Relaxed structures: Ta3TiSi8

One point defect at a time was put into Ta3TiSi8: Ta vacancy (10-fold site); H interstitial. The perfect cell has 24 atoms. Its lattice was held, and the atoms relaxed.

Ta3TiSi8 (C222), relaxed in r2SCAN (VASP):
{"group": "C222", "cell": {"a": 8.386, "b": 8.617, "c": 4.775}, "sites": [["Si", "4e", 0.1491, 0, 0], ["Si", "4f", 0.1534, 0.5, 0.5], ["Si", "8l", 0.0954, 0.2481, 0.746], ["Ta", "2b", 0, 0.5, 0], ["Ta", "4k", 0.25, 0.25, 0.2477], ["Ti", "2d", 0, 0, 0.5]]}

Ta3TiSi8 (C222), relaxed in PBEsol (VASP):
{"group": "C222", "cell": {"a": 8.288, "b": 8.637, "c": 4.76}, "sites": [["Si", "4e", 0.1514, 0, 0], ["Si", "4f", 0.156, 0.5, 0.5], ["Si", "8l", 0.0931, 0.2479, 0.7457], ["Ta", "2b", 0, 0.5, 0], ["Ta", "4k", 0.25, 0.25, 0.2476], ["Ti", "2d", 0, 0, 0.5]]}

A neutral Ta vacancy (10-fold site) in Ta3TiSi8 (C222), 24-atom cell, relaxed in r2SCAN (VASP):
23
Lattice="4.7745 -4.1928 4.3087 4.7745 4.1928 4.3087 -4.7745 -4.1928 4.3087" pbc="T T T"
Ti 1.15 -2.062 2.142
Si 1.197 0.809 2.164
Ta -2.379 -4.193 4.309
Si 0.047 -2.88 4.273
Si 4.766 -2.85 4.317
Si 2.368 -1.298 4.302
Si 2.368 1.298 4.316
Si 3.483 -4.867 6.383
Si 1.296 -3.541 6.396
Ta -1.15 -2.122 6.44
Si 3.573 0.855 6.449
Si -1.201 -5.047 6.477
Ta 3.624 -2.071 6.486
Si 1.197 -0.809 6.454
Si 6.071 -0.652 6.531
Si 2.37 -5.53 8.597
Ta 0.004 -4.193 8.617
Ta 4.745 -4.193 8.617
Si 2.37 -2.855 8.638
Si -0.008 -1.343 8.609
Si 4.822 -1.312 8.653
Ti 5.925 -2.131 10.784
Si 3.483 -3.519 10.852

A neutral Ta vacancy (10-fold site) in Ta3TiSi8 (C222), 24-atom cell, relaxed in PBEsol (VASP):
23
Lattice="4.76 -4.144 4.3185 4.76 4.144 4.3185 -4.76 -4.144 4.3185" pbc="T T T"
Ti 1.147 -2.037 2.142
Si 1.193 0.782 2.171
Ta -2.371 -4.144 4.318
Si 0.05 -2.83 4.276
Si 4.752 -2.807 4.327
Si 2.36 -1.31 4.309
Si 2.36 1.31 4.328
Si 3.473 -4.81 6.392
Si 1.288 -3.503 6.405
Si -1.195 -4.972 6.493
Ta -1.146 -2.101 6.451
Ta 3.614 -2.043 6.504
Si 1.193 -0.782 6.466
Si 3.565 0.828 6.462
Si 6.048 -0.641 6.551
Si 2.362 -5.475 8.615
Ta 0.004 -4.144 8.637
Ta 4.729 -4.144 8.637
Si -0.008 -1.337 8.628
Si 2.362 -2.813 8.659
Si 4.81 -1.314 8.679
Ti 5.907 -2.107 10.814
Si 3.473 -3.478 10.882

A neutral H interstitial in Ta3TiSi8 (C222), 24-atom cell, relaxed in r2SCAN (VASP):
25
Lattice="4.7745 -4.1928 4.3087 4.7745 4.1928 4.3087 -4.7745 -4.1928 4.3087" pbc="T T T"
Si 1.204 0.746 2.186
Si 0.008 -2.946 4.305
Si 2.366 -1.349 4.325
Ta -0.003 -0.055 4.344
Ta 4.772 -0.062 4.343
Si 2.388 1.218 4.352
Si 4.804 2.835 4.364
H 1.084 -4.787 5.609
Si -1.205 -5.126 6.511
Si 3.618 -5.128 6.505
Si 1.195 -3.283 6.542
Ta -1.186 -2.16 6.496
Ta 3.573 -2.175 6.483
Si 5.974 -0.885 6.496
Si 1.2 -0.822 6.494
Si 3.592 0.775 6.492
Ti 5.98 2.026 6.498
Si 0.026 -7.159 8.639
Si 2.374 -5.547 8.628
Si 4.752 -1.408 8.634
Si 2.382 -2.988 8.686
Ta 2.411 -0.07 8.654
Ta 7.17 -0.063 8.678
Si 3.583 -3.415 10.811
Ti 5.977 -2.195 10.81

A neutral H interstitial in Ta3TiSi8 (C222), 24-atom cell, relaxed in PBEsol (VASP):
25
Lattice="4.76 -4.144 4.3185 4.76 4.144 4.3185 -4.76 -4.144 4.3185" pbc="T T T"
Si 1.201 0.712 2.192
Si 0.013 -2.893 4.316
Si 2.359 -1.354 4.333
Ta -0.002 -0.057 4.355
Ta 4.759 -0.062 4.354
Si 2.381 1.225 4.364
Si 4.792 2.783 4.378
H 1.043 -4.744 5.586
Si -1.199 -5.042 6.527
Si 3.6 -5.043 6.522
Ta -1.18 -2.136 6.513
Ta 3.564 -2.15 6.496
Si 1.199 -0.792 6.51
Si 5.958 -0.848 6.513
Si 3.582 0.747 6.508
Ti 5.962 2.003 6.515
Si 1.198 -3.268 6.568
Si 2.367 -5.503 8.649
Si 4.735 -1.419 8.65
Si 0.031 -7.053 8.656
Si 2.376 -2.928 8.714
Ta 2.407 -0.068 8.675
Ta 7.151 -0.061 8.695
Si 3.574 -3.398 10.839
Ti 5.959 -2.164 10.834
